Crystal record: LaAgOSe (I41md)

This crystal was modelled from GdAgSSe (I41md; itself made from GdAgSe2 by substitution) by replacing S by O, then replacing Gd by La.

PBEsol: plane-wave DFT (VASP), gave the structure
SevenNet-0: machine-learned potential, relaxed for itself

Computing times, on virtual CPUs of a shared server
Method | k-points | One run
PBEsol (VASP) | 7×7×7 | 2.2 min on 8 CPUs
SevenNet-0 | n/a | under 1 s on 1 CPU
One run is the wall time to compute the 8-atom cell from scratch, at fixed geometry with those k-points, plus any analysis of its bands, orbitals and charges, which differs between methods.

The cell's proportions changed by 47% as it relaxed. A machine-learned potential finds that this structure, once disturbed, distorts and gains at least 110 meV per atom.

{"space_group": "I41md (No. 109)", "abc_angstrom": [4.73, 4.73, 13.957], "angles": [90, 90, 90], "sites": [["O", "4a", 0, 0, 0.9784], ["Se", "4a", 0, 0, 0.4225], ["Ag", "4a", 0, 0, 0.2421], ["La", "4a", 0, 0, 0.817]]}

La has 3 O at 2.25 to 2.67 Å; Ag has 2 O at 2.37 and 3 Se at 2.52 to 2.56 Å.

At 0 K, SevenNet-0 finds it unstable, with imaginary vibration at the zone centre (down to 72i cm⁻¹).

Band gap (eV): PBEsol gives 0.64
Formation energy (eV/atom): PBEsol gives −1.685, SevenNet-0 gives −1.665
Volume per atom (Å³): PBEsol gives 19.52, SevenNet-0 gives 20.77

In PBEsol the gap is indirect; the valence edge is mainly Ag d and O p.